Relaxed structures: Ga4Al3N4P3

In Ga4Al3N4P3, every P atom was replaced by As or Sb. Each began in the structure of Ga4Al3N4P3, and the atoms and the lattice relaxed within its symmetry.

Ga4Al3N4P3 (Cm), relaxed in r2SCAN (VASP):
{"group": "Cm", "cell": {"a": 11.342, "b": 3.453, "c": 10.339, "beta": 95.09}, "sites": [["Al", "2a", 0.0617, 0.5, 0.3069], ["Al", "2a", 0.1998, 0.5, 0.8956], ["Al", "2a", 0.4839, 0.5, 0.9846], ["Ga", "2a", 0.1596, 0, 0.5487], ["Ga", "2a", 0.3066, 0, 0.1385], ["Ga", "2a", 0.3437, 0.5, 0.4007], ["Ga", "2a", 0.4446, 0, 0.735], ["N", "2a", 0.0308, 0.5, 0.9092], ["N", "2a", 0.1805, 0.5, 0.4495], ["N", "2a", 0.3261, 0.5, 0.0345], ["N", "2a", 0.3931, 0, 0.314], ["P", "2a", 0.1075, 0, 0.1759], ["P", "2a", 0.246, 0, 0.7618], ["P", "2a", 0.4662, 0.5, 0.5951]]}

Ga4Al3N4P3 (Cm), relaxed in PBE+D4 (CP2K):
{"group": "Cm", "cell": {"a": 11.34, "b": 3.453, "c": 10.35, "beta": 95.1}, "sites": [["Al", "2a", 0.0619, 0.5, 0.306], ["Al", "2a", 0.1998, 0.5, 0.8957], ["Al", "2a", 0.4839, 0.5, 0.9843], ["Ga", "2a", 0.1595, 0, 0.5476], ["Ga", "2a", 0.3071, 0, 0.1392], ["Ga", "2a", 0.3443, 0.5, 0.4017], ["Ga", "2a", 0.4443, 0, 0.7351], ["N", "2a", 0.0308, 0.5, 0.9099], ["N", "2a", 0.1803, 0.5, 0.4488], ["N", "2a", 0.3261, 0.5, 0.0345], ["N", "2a", 0.3937, 0, 0.3148], ["P", "2a", 0.1072, 0, 0.1754], ["P", "2a", 0.245, 0, 0.7617], ["P", "2a", 0.4661, 0.5, 0.5952]]}

Ga4Al3N4As3 (Cm), relaxed in PBE+D4 (CP2K):
{"group": "Cm", "cell": {"a": 11.52, "b": 3.51, "c": 10.579, "beta": 94.97}, "sites": [["Al", "2a", 0.0597, 0.5, 0.3108], ["Al", "2a", 0.1973, 0.5, 0.9048], ["Al", "2a", 0.4809, 0.5, 0.9826], ["As", "2a", 0.1074, 0, 0.1751], ["As", "2a", 0.2444, 0, 0.7636], ["As", "2a", 0.4654, 0.5, 0.5918], ["Ga", "2a", 0.1634, 0, 0.5428], ["Ga", "2a", 0.3114, 0, 0.1371], ["Ga", "2a", 0.3406, 0.5, 0.3932], ["Ga", "2a", 0.4493, 0, 0.741], ["N", "2a", 0.0298, 0.5, 0.9136], ["N", "2a", 0.1811, 0.5, 0.4464], ["N", "2a", 0.3267, 0.5, 0.0352], ["N", "2a", 0.3926, 0, 0.312]]}

Ga4Al3N4Sb3 (Cm), relaxed in r2SCAN (VASP):
{"group": "Cm", "cell": {"a": 11.53, "b": 3.232, "c": 12.565, "beta": 94.4}, "sites": [["Al", "2a", 0.0404, 0.5, 0.3382], ["Al", "2a", 0.2027, 0.5, 0.9327], ["Al", "2a", 0.4808, 0.5, 0.9932], ["Ga", "2a", 0.1697, 0, 0.5207], ["Ga", "2a", 0.315, 0, 0.1365], ["Ga", "2a", 0.3298, 0.5, 0.3639], ["Ga", "2a", 0.4973, 0, 0.7708], ["N", "2a", 0.0377, 0.5, 0.9384], ["N", "2a", 0.1811, 0.5, 0.4275], ["N", "2a", 0.3287, 0.5, 0.0414], ["N", "2a", 0.3787, 0, 0.2886], ["Sb", "2a", 0.1002, 0, 0.1804], ["Sb", "2a", 0.2405, 0, 0.7599], ["Sb", "2a", 0.4475, 0.5, 0.5578]]}

Ga4Al3N4Sb3 (Cm), relaxed in PBE+D4 (CP2K):
{"group": "Cm", "cell": {"a": 11.491, "b": 3.226, "c": 12.576, "beta": 94.38}, "sites": [["Al", "2a", 0.0398, 0.5, 0.3395], ["Al", "2a", 0.2031, 0.5, 0.9331], ["Al", "2a", 0.4811, 0.5, 0.9924], ["Ga", "2a", 0.1721, 0, 0.5235], ["Ga", "2a", 0.3159, 0, 0.1365], ["Ga", "2a", 0.3277, 0.5, 0.3628], ["Ga", "2a", 0.4982, 0, 0.7681], ["N", "2a", 0.0376, 0.5, 0.9374], ["N", "2a", 0.1798, 0.5, 0.4284], ["N", "2a", 0.3292, 0.5, 0.0414], ["N", "2a", 0.3788, 0, 0.2886], ["Sb", "2a", 0.0993, 0, 0.1806], ["Sb", "2a", 0.2416, 0, 0.7594], ["Sb", "2a", 0.4456, 0.5, 0.5582]]}

Ga4Al3N4As3 (Cm), held on the lattice of Ga4Al3N4P3, relaxed in PBEsol (VASP):
{"group": "Cm", "cell": {"a": 11.346, "b": 3.445, "c": 10.313, "beta": 94.99}, "sites": [["Al", "2a", 0.0591, 0.5, 0.3127], ["Al", "2a", 0.1958, 0.5, 0.908], ["Al", "2a", 0.4802, 0.5, 0.9805], ["As", "2a", 0.1088, 0, 0.174], ["As", "2a", 0.2446, 0, 0.7639], ["As", "2a", 0.4663, 0.5, 0.5894], ["Ga", "2a", 0.1653, 0, 0.543], ["Ga", "2a", 0.3125, 0, 0.1369], ["Ga", "2a", 0.3401, 0.5, 0.3919], ["Ga", "2a", 0.4485, 0, 0.7388], ["N", "2a", 0.0278, 0.5, 0.9121], ["N", "2a", 0.1827, 0.5, 0.4484], ["N", "2a", 0.327, 0.5, 0.0378], ["N", "2a", 0.3913, 0, 0.3126]]}

Ga4Al3N4As3 (Cm), held on the lattice of Ga4Al3N4P3, relaxed in PBE+D4 (CP2K):
{"group": "Cm", "cell": {"a": 11.34, "b": 3.453, "c": 10.349, "beta": 95.09}, "sites": [["Al", "2a", 0.0596, 0.5, 0.3118], ["Al", "2a", 0.1962, 0.5, 0.9069], ["Al", "2a", 0.4813, 0.5, 0.9818], ["As", "2a", 0.1089, 0, 0.175], ["As", "2a", 0.2432, 0, 0.7644], ["As", "2a", 0.4649, 0.5, 0.5904], ["Ga", "2a", 0.1642, 0, 0.5426], ["Ga", "2a", 0.3131, 0, 0.1353], ["Ga", "2a", 0.3401, 0.5, 0.3911], ["Ga", "2a", 0.4482, 0, 0.7405], ["N", "2a", 0.0288, 0.5, 0.9146], ["N", "2a", 0.1816, 0.5, 0.4476], ["N", "2a", 0.3275, 0.5, 0.0359], ["N", "2a", 0.3924, 0, 0.3121]]}
